Crystal record: MgCdZn4S6 (Cm)

MgCdZn4S6 was built from MgZn2S3 (Cmc21) by replacing 50% of the Mg by Cd in an ordered pattern.

VASP relaxed the cell in PBEsol, with PBE PAW potentials (Mg, S, Zn, Cd), a 450 eV cutoff, Gaussian smearing of 0.02 eV. That geometry also served for the hybrid HSE06 (Quantum ESPRESSO). A copy was also relaxed with the machine-learned potential MACE-MPA-0.

Computing times, on virtual CPUs of a shared Intel Xeon server
Method | k-points | One run
PBEsol (VASP) | 5×5×4 | not given
r2SCAN (GPAW) | 5×5×4 | 18 min on 8 CPUs
HSE06 (Quantum ESPRESSO) | 3×3×2 | not given
DD-r2SCANH (VASP) | 3×3×2 | not given
MACE-MPA-0 | n/a | under 1 s on 1 CPU
One run is the wall time to compute the 12-atom cell from scratch, at fixed geometry with those k-points, plus any analysis of its bands, orbitals and charges, which differs between methods. One run of DD-r2SCANH (VASP) leaves out the run for its permittivity.

The formation energy's elemental references include the S8 molecule.

Property | Method and value
Band gap (eV) | PBEsol gives 2.07, HSE06 gives 3.23
Formation energy (eV/atom) | PBEsol gives −0.877, MACE-MPA-0 gives −0.884
Volume per atom (Å³) | PBEsol gives 20.62, MACE-MPA-0 gives 21.60
Mean static permittivity | PBEsol gives 8.6
Bulk modulus (GPa) | PBEsol gives 72, MACE-MPA-0 gives 65
Harmonic-mean electron mass (m_e) | PBEsol gives 0.179

In PBEsol the gap is direct; the valence edge is mainly S p; the conduction edge is mainly S s and Zn s. MS1 in the program VASP has no result, as its relaxation didn't settle in 14 steps.

At 0 K, PBEsol finds no imaginary vibration at the zone centre.

The crystal is monoclinic (Cm). Its primitive cell in POSCAR format:
MgCdZn4S6
1.0
5.8207 -3.3615 -0.0014
5.8207 3.3615 0.0014
0 0.0027 6.322
Cd Mg S Zn
1 1 6 4
Direct
0.83 0.17 0.9997
0.1722 0.8278 0.5015
0.8202 0.1798 0.6003
0.1889 0.8111 0.115
0.8339 0.5212 0.1316
0.1659 0.4872 0.6302
0.4788 0.1661 0.1316
0.5128 0.8341 0.6302
0.8326 0.5069 0.4998
0.1669 0.4954 0.9979
0.4931 0.1674 0.4998
0.5046 0.8331 0.9979